Relaxed structures: Ni2CuAl

In Ni2CuAl, one Al atom in 8 was replaced by Ga, Ge or Pb. All runs used one cell of 32 atoms, in which the atoms and the lattice relaxed.

Ni2CuAl (I4/mmm), relaxed in PBEsol (our DFT code):
{"group": "I4/mmm", "cell": {"a": 3.701, "c": 6.536}, "sites": [["Al", "2b", 0, 0, 0.5], ["Cu", "2a", 0, 0, 0], ["Ni", "4d", 0, 0.5, 0.25]]}

Ni2CuAl (I4/mmm), relaxed in N12 (VASP):
{"group": "I4/mmm", "cell": {"a": 3.718, "c": 6.511}, "sites": [["Al", "2b", 0, 0, 0.5], ["Cu", "2a", 0, 0, 0], ["Ni", "4d", 0, 0.5, 0.25]]}

Ni2CuAl (I4/mmm), relaxed in HSE06 (our DFT code):
{"group": "I4/mmm", "cell": {"a": 3.783, "c": 6.34}, "sites": [["Al", "2b", 0, 0, 0.5], ["Cu", "2a", 0, 0, 0], ["Ni", "4d", 0, 0.5, 0.25]]}

Ga substituting for Al in Ni2CuAl (I4/mmm), 1 in 8, relaxed in r2SCAN (our DFT code):
{"group": "I4/mmm", "cell": {"a": 7.485, "c": 12.863}, "sites": [["Al", "2b", 0, 0, 0.5], ["Al", "4c", 0, 0.5, 0], ["Al", "8f", 0.25, 0.25, 0.25], ["Cu", "4d", 0, 0.5, 0.25], ["Cu", "4e", 0, 0, 0.2508], ["Cu", "8h", 0.2489, 0.2489, 0.5], ["Ga", "2a", 0, 0, 0], ["Ni", "16n", 0, 0.2496, 0.1249], ["Ni", "16n", 0, 0.2503, 0.3749]]}

Ga substituting for Al in Ni2CuAl (I4/mmm), 1 in 8, relaxed in PBEsol (our DFT code):
{"group": "I4/mmm", "cell": {"a": 7.403, "c": 13.079}, "sites": [["Al", "2b", 0, 0, 0.5], ["Al", "4c", 0, 0.5, 0], ["Al", "8f", 0.25, 0.25, 0.25], ["Cu", "4d", 0, 0.5, 0.25], ["Cu", "4e", 0, 0, 0.2507], ["Cu", "8h", 0.2489, 0.2489, 0.5], ["Ga", "2a", 0, 0, 0], ["Ni", "16n", 0, 0.2496, 0.1248], ["Ni", "16n", 0, 0.2503, 0.3749]]}

Ga substituting for Al in Ni2CuAl (I4/mmm), 1 in 8, relaxed in N12 (VASP):
{"group": "I4/mmm", "cell": {"a": 7.44, "c": 13.015}, "sites": [["Al", "2b", 0, 0, 0.5], ["Al", "4c", 0, 0.5, 0], ["Al", "8f", 0.25, 0.25, 0.25], ["Cu", "4d", 0, 0.5, 0.25], ["Cu", "4e", 0, 0, 0.2505], ["Cu", "8h", 0.2483, 0.2483, 0.5], ["Ga", "2a", 0, 0, 0], ["Ni", "16n", 0, 0.2495, 0.1248], ["Ni", "16n", 0, 0.2502, 0.3748]]}

Ga substituting for Al in Ni2CuAl (I4/mmm), 1 in 8, relaxed in HSE06 (our DFT code):
{"group": "I4/mmm", "cell": {"a": 7.564, "c": 12.708}, "sites": [["Al", "2b", 0, 0, 0.5], ["Al", "4c", 0, 0.5, 0], ["Al", "8f", 0.25, 0.25, 0.25], ["Cu", "4d", 0, 0.5, 0.25], ["Cu", "4e", 0, 0, 0.2507], ["Cu", "8h", 0.2491, 0.2491, 0.5], ["Ga", "2a", 0, 0, 0], ["Ni", "16n", 0, 0.25, 0.1252], ["Ni", "16n", 0, 0.2502, 0.3749]]}

Ge substituting for Al in Ni2CuAl (I4/mmm), 1 in 8, relaxed in r2SCAN (our DFT code):
{"group": "I4/mmm", "cell": {"a": 7.447, "c": 12.998}, "sites": [["Al", "2b", 0, 0, 0.5], ["Al", "4c", 0, 0.5, 0], ["Al", "8f", 0.25, 0.25, 0.25], ["Cu", "4d", 0, 0.5, 0.25], ["Cu", "4e", 0, 0, 0.2516], ["Cu", "8h", 0.2468, 0.2468, 0.5], ["Ge", "2a", 0, 0, 0], ["Ni", "16n", 0, 0.2478, 0.1237], ["Ni", "16n", 0, 0.2508, 0.3746]]}

Ge substituting for Al in Ni2CuAl (I4/mmm), 1 in 8, relaxed in PBEsol (our DFT code):
{"group": "I4/mmm", "cell": {"a": 7.394, "c": 13.116}, "sites": [["Al", "2b", 0, 0, 0.5], ["Al", "4c", 0, 0.5, 0], ["Al", "8f", 0.25, 0.25, 0.25], ["Cu", "4d", 0, 0.5, 0.25], ["Cu", "4e", 0, 0, 0.2513], ["Cu", "8h", 0.2469, 0.2469, 0.5], ["Ge", "2a", 0, 0, 0], ["Ni", "16n", 0, 0.2479, 0.1237], ["Ni", "16n", 0, 0.2507, 0.3746]]}

Ge substituting for Al in Ni2CuAl (I4/mmm), 1 in 8, relaxed in N12 (VASP):
{"group": "I4/mmm", "cell": {"a": 7.411, "c": 13.12}, "sites": [["Al", "2b", 0, 0, 0.5], ["Al", "4c", 0, 0.5, 0], ["Al", "8f", 0.25, 0.25, 0.25], ["Cu", "4d", 0, 0.5, 0.25], ["Cu", "4e", 0, 0, 0.2511], ["Cu", "8h", 0.2465, 0.2465, 0.5], ["Ge", "2a", 0, 0, 0], ["Ni", "16n", 0, 0.2475, 0.1235], ["Ni", "16n", 0, 0.2506, 0.3746]]}

Ge substituting for Al in Ni2CuAl (I4/mmm), 1 in 8, relaxed in HSE06 (our DFT code):
{"group": "I4/mmm", "cell": {"a": 7.536, "c": 12.795}, "sites": [["Al", "2b", 0, 0, 0.5], ["Al", "4c", 0, 0.5, 0], ["Al", "8f", 0.25, 0.25, 0.25], ["Cu", "4d", 0, 0.5, 0.25], ["Cu", "4e", 0, 0, 0.2515], ["Cu", "8h", 0.2468, 0.2468, 0.5], ["Ge", "2a", 0, 0, 0], ["Ni", "16n", 0, 0.2475, 0.1235], ["Ni", "16n", 0, 0.2508, 0.3745]]}

Pb substituting for Al in Ni2CuAl (I4/mmm), 1 in 8, relaxed in r2SCAN (our DFT code):
{"group": "I4/mmm", "cell": {"a": 7.5, "c": 13.163}, "sites": [["Al", "2b", 0, 0, 0.5], ["Al", "4c", 0, 0.5, 0], ["Al", "8f", 0.25, 0.25, 0.25], ["Cu", "4d", 0, 0.5, 0.25], ["Cu", "4e", 0, 0, 0.2502], ["Cu", "8h", 0.2427, 0.2427, 0.5], ["Ni", "16n", 0, 0.2494, 0.3732], ["Ni", "16n", 0, 0.2583, 0.1293], ["Pb", "2a", 0, 0, 0]]}

Pb substituting for Al in Ni2CuAl (I4/mmm), 1 in 8, relaxed in PBEsol (our DFT code):
{"group": "I4/mmm", "cell": {"a": 7.442, "c": 13.286}, "sites": [["Al", "2b", 0, 0, 0.5], ["Al", "4c", 0, 0.5, 0], ["Al", "8f", 0.25, 0.25, 0.25], ["Cu", "4d", 0, 0.5, 0.25], ["Cu", "4e", 0, 0, 0.2499], ["Cu", "8h", 0.2427, 0.2427, 0.5], ["Ni", "16n", 0, 0.2493, 0.3733], ["Ni", "16n", 0, 0.2582, 0.1289], ["Pb", "2a", 0, 0, 0]]}

Pb substituting for Al in Ni2CuAl (I4/mmm), 1 in 8, relaxed in N12 (VASP):
{"group": "I4/mmm", "cell": {"a": 7.462, "c": 13.292}, "sites": [["Al", "2b", 0, 0, 0.5], ["Al", "4c", 0, 0.5, 0], ["Al", "8f", 0.25, 0.25, 0.25], ["Cu", "4d", 0, 0.5, 0.25], ["Cu", "4e", 0, 0, 0.2496], ["Cu", "8h", 0.2421, 0.2421, 0.5], ["Ni", "16n", 0, 0.2489, 0.3731], ["Ni", "16n", 0, 0.2579, 0.1291], ["Pb", "2a", 0, 0, 0]]}

Pb substituting for Al in Ni2CuAl (I4/mmm), 1 in 8, relaxed in HSE06 (our DFT code):
{"group": "I4/mmm", "cell": {"a": 7.578, "c": 12.998}, "sites": [["Al", "2b", 0, 0, 0.5], ["Al", "4c", 0, 0.5, 0], ["Al", "8f", 0.25, 0.25, 0.25], ["Cu", "4d", 0, 0.5, 0.25], ["Cu", "4e", 0, 0, 0.2503], ["Cu", "8h", 0.2438, 0.2438, 0.5], ["Ni", "16n", 0, 0.2496, 0.3733], ["Ni", "16n", 0, 0.2579, 0.1294], ["Pb", "2a", 0, 0, 0]]}
